In3PSb2 (P3m1)

In3PSb2 was derived from In3AsSb2 (P3m1; itself made from InSb by substitution) by replacing As by P.

Method
VASP relaxed the cell in PBEsol, with PBE PAW potentials (P, In_d, Sb), a 520 eV cutoff, Gaussian smearing of 0.1 eV. A copy was also relaxed with the machine-learned potential PET-MAD-S 1.6.

Computing times, on virtual CPUs of a shared server
Method | k-points | One run
PBEsol (VASP) | 10×10×4 | 4.8 min on 2 CPUs
r2SCAN (VASP) | 10×10×4 | 8.5 min on 6 CPUs
PET-MAD-S 1.6 | n/a | under 1 s on 1 CPU
One run is the wall time to compute the 6-atom cell from scratch, at fixed geometry with those k-points, plus any analysis of its bands, orbitals and charges, which differs between methods.

The density of states is a broadened average over interpolated bands, and can be 20% or more from the value at the Fermi level itself. The formation energy's elemental references include orthorhombic P.

Structure
The crystal is trigonal, P3m1 (No. 156), with a = 4.459 Å, c = 10.955 Å. Its sites are P 1c (2/3, 1/3, 0.5847); In 1a (0, 0, 0.0010), 1c (2/3, 1/3, 0.3520), 1b (1/3, 2/3, 0.6486); Sb 1a (0, 0, 0.2570), 1b (1/3, 2/3, 0.9067).

Properties
Property | PBEsol | PET-MAD-S 1.6
Formation energy (eV/atom) | −0.069 | −0.231
Volume per atom (Å³) | 31.43 | 31.73
Bulk modulus (GPa) | n/a | 48
Density of states at E_F (states/eV per atom) | 0.06 | n/a
Shear modulus (GPa) | n/a | 22
Highest phonon at Γ (cm⁻¹) | n/a | 298

It has no band gap in PBEsol.

Stability
At 0 K, local-orbital PBE in the program SIESTA finds no imaginary vibration at the zone centre.